Relaxed structures: Zr3O

In Zr3O, every Zr atom was replaced by Sn or Hf. Each began in the structure of Zr3O, and the atoms and the lattice relaxed within its symmetry.

Zr3O (R-3c), relaxed in PBE:
{"group": "R-3c", "cell": {"a": 5.659, "c": 15.629}, "sites": [["O", "6b", 0, 0, 0], ["Zr", "18e", 0, 0.3411, 0.75]]}
